Relaxed structures: ZrTiSi4

Films of ZrTiSi4 with (010) faces were cut to different thicknesses. Each has the bulk's composition, and bare surfaces. Indices refer to the conventional cell of the ordered crystal (P-1). The in-plane lattice was held at the bulk's, and all atoms relaxed.

ZrTiSi4 (P-1), relaxed in r2SCAN (VASP):
{"group": "P-1", "cell": {"a": 5.116, "b": 5.122, "c": 7.365, "alpha": 99.98, "beta": 100.0, "gamma": 90.08}, "sites": [["Si", "2i", 0.0002, 0.7439, 0.5001], ["Si", "2i", 0.1555, 0.4043, 0.1078], ["Si", "2i", 0.3505, 0.1001, 0.8904], ["Si", "2i", 0.4994, 0.7433, 0.4996], ["Ti", "2i", 0.3218, 0.5729, 0.7881], ["Zr", "2i", 0.1764, 0.9281, 0.2089]]}

ZrTiSi4 (P-1), relaxed in PBEsol (Quantum ESPRESSO):
{"group": "P-1", "cell": {"a": 5.099, "b": 5.104, "c": 7.238, "alpha": 100.13, "beta": 100.14, "gamma": 90.11}, "sites": [["Si", "2i", 0.0004, 0.7441, 0.5002], ["Si", "2i", 0.1565, 0.4053, 0.1125], ["Si", "2i", 0.3492, 0.0989, 0.8858], ["Si", "2i", 0.4996, 0.7435, 0.4994], ["Ti", "2i", 0.3224, 0.5735, 0.7905], ["Zr", "2i", 0.176, 0.9275, 0.2069]]}

The (010) surface of ZrTiSi4 (P-1), 5.0 Å film, relaxed in r2SCAN (VASP):
12
Lattice="7.3645 0.0178 0 -0.9012 5.0356 0 0 0 17.2972" pbc="T T F"
Si 0.016 3.137 6.686
Zr 1.237 0.788 7.076
Si 3.957 0.055 7.471
Si 3.503 2.533 7.472
Si 5.47 4.263 7.579
Ti 5.852 1.757 8.424
Ti 1.525 3.468 8.873
Si 1.906 0.961 9.718
Si 4.321 0.134 9.826
Si 3.874 2.691 9.825
Zr 6.14 4.437 10.221
Si -0.003 2.07 10.612

The (010) surface of ZrTiSi4 (P-1), 5.0 Å film, relaxed in PBEsol (Quantum ESPRESSO):
12
Lattice="7.2381 0.0003 0 -0.8977 5.0192 0 0 0 17.2972" pbc="T T F"
Si 0.042 3.13 6.684
Zr 1.203 0.775 7.085
Si 3.856 0.04 7.473
Si 3.403 2.504 7.475
Si 5.361 4.228 7.588
Ti 5.77 1.73 8.389
Ti 1.468 3.458 8.908
Si 1.877 0.96 9.71
Si 4.28 0.129 9.824
Si 3.835 2.684 9.822
Zr 6.035 4.413 10.213
Si -0.042 2.058 10.613

The (010) surface of ZrTiSi4 (P-1), 10.0 Å film, relaxed in r2SCAN (VASP):
24
Lattice="7.3645 0.0178 0 -0.9012 5.0356 0 0 0 22.3213" pbc="T T F"
Zr 1.491 0.94 6.588
Si 0.211 3.287 6.63
Si 4.011 0.07 7.417
Si 3.543 2.623 7.447
Si 5.931 4.4 7.87
Ti 5.942 1.785 8.333
Si 1.17 0.839 9.125
Ti 1.466 3.517 9.057
Si 4.343 0.16 9.87
Si 3.896 2.647 9.879
Si -0.277 1.92 10.65
Zr 5.945 4.318 10.727
Zr 2.345 1.078 11.594
Si 1.203 3.457 11.671
Si 4.395 2.749 12.442
Si 4.849 0.199 12.451
Si -0.243 4.538 13.197
Ti 6.825 1.878 13.264
Ti 2.348 3.61 13.988
Si 2.36 0.995 14.451
Si 5.18 0.29 14.904
Si 4.747 2.773 14.875
Si 0.715 2.091 15.691
Zr -0.565 4.437 15.734

The (010) surface of ZrTiSi4 (P-1), 10.0 Å film, relaxed in PBEsol (Quantum ESPRESSO):
24
Lattice="7.2381 0.0003 0 -0.8977 5.0192 0 0 0 22.3213" pbc="T T F"
Zr 1.427 0.926 6.596
Si 0.22 3.277 6.661
Si 3.911 0.057 7.431
Si 3.45 2.602 7.454
Si 5.763 4.359 7.884
Ti 5.847 1.765 8.343
Si 1.185 0.844 9.133
Ti 1.416 3.496 9.08
Si 4.26 0.145 9.882
Si 3.816 2.627 9.887
Si -0.312 1.906 10.659
Zr 5.845 4.291 10.721
Zr 2.291 1.065 11.6
Si 1.21 3.45 11.663
Si 4.774 0.191 12.439
Si 4.319 2.729 12.434
Ti 6.72 1.86 13.241
Si -0.288 4.512 13.188
Ti 2.288 3.591 13.979
Si 2.373 0.997 14.437
Si 5.123 0.279 14.89
Si 4.686 2.754 14.868
Si 0.678 2.078 15.66
Zr -0.529 4.429 15.725

The (010) surface of ZrTiSi4 (P-1), 15.1 Å film, relaxed in r2SCAN (VASP):
36
Lattice="7.3645 0.0178 0 -0.9012 5.0356 0 0 0 27.3454" pbc="T T F"
Zr 1.501 0.955 6.579
Si 0.219 3.298 6.638
Si 4.029 0.08 7.401
Si 3.552 2.633 7.411
Si 5.927 4.413 7.863
Ti 5.951 1.795 8.34
Si 1.161 0.842 9.106
Ti 1.477 3.527 9.054
Si 4.358 0.166 9.852
Si 3.909 2.666 9.851
Si -0.247 1.947 10.649
Zr 5.939 4.333 10.745
Zr 2.351 1.092 11.537
Si 1.259 3.484 11.665
Si 4.837 0.226 12.439
Si 4.389 2.752 12.439
Si -0.275 4.492 13.176
Ti 6.831 1.876 13.288
Ti 2.373 3.69 14.057
Si 2.115 1.057 14.17
Si 5.268 0.304 14.906
Si 4.816 2.814 14.907
Si 0.58 2.064 15.681
Zr -0.512 4.456 15.809
Zr 3.265 1.233 16.601
Si 2.087 3.602 16.697
Si 5.747 0.365 17.493
Si 5.295 2.901 17.494
Si 0.679 4.706 18.239
Ti 0.362 2.022 18.292
Ti 3.253 3.771 19.006
Si 3.277 1.154 19.482
Si 6.077 0.451 19.944
Si 5.652 2.933 19.934
Si 1.62 2.25 20.707
Zr 0.338 4.593 20.767

The (010) surface of ZrTiSi4 (P-1), 15.1 Å film, relaxed in PBEsol (Quantum ESPRESSO):
36
Lattice="7.2381 0.0003 0 -0.8977 5.0192 0 0 0 27.3454" pbc="T T F"
Zr 1.421 0.935 6.595
Si 0.21 3.284 6.682
Si 3.912 0.062 7.424
Si 3.444 2.607 7.426
Si 5.743 4.366 7.89
Ti 5.842 1.77 8.361
Si 1.158 0.842 9.121
Ti 1.412 3.502 9.09
Si 4.265 0.146 9.87
Si 3.818 2.641 9.867
Si -0.294 1.927 10.67
Zr 5.829 4.302 10.75
Zr 2.285 1.077 11.549
Si 1.251 3.471 11.671
Si 4.751 0.213 12.441
Si 4.301 2.73 12.44
Si -0.317 4.47 13.181
Ti 6.721 1.857 13.29
Ti 2.312 3.667 14.056
Si 2.112 1.053 14.165
Si 5.18 0.292 14.905
Si 4.733 2.794 14.905
Si 0.544 2.053 15.675
Zr -0.49 4.446 15.797
Zr 3.204 1.221 16.595
Si 2.09 3.596 16.675
Si 5.666 0.358 17.475
Si 5.215 2.883 17.478
Si 0.637 4.682 18.225
Ti 0.384 2.021 18.256
Ti 3.192 3.753 18.985
Si 3.29 1.158 19.456
Si 6.019 0.443 19.921
Si 5.59 2.917 19.919
Si 1.585 2.24 20.664
Zr 0.374 4.588 20.75
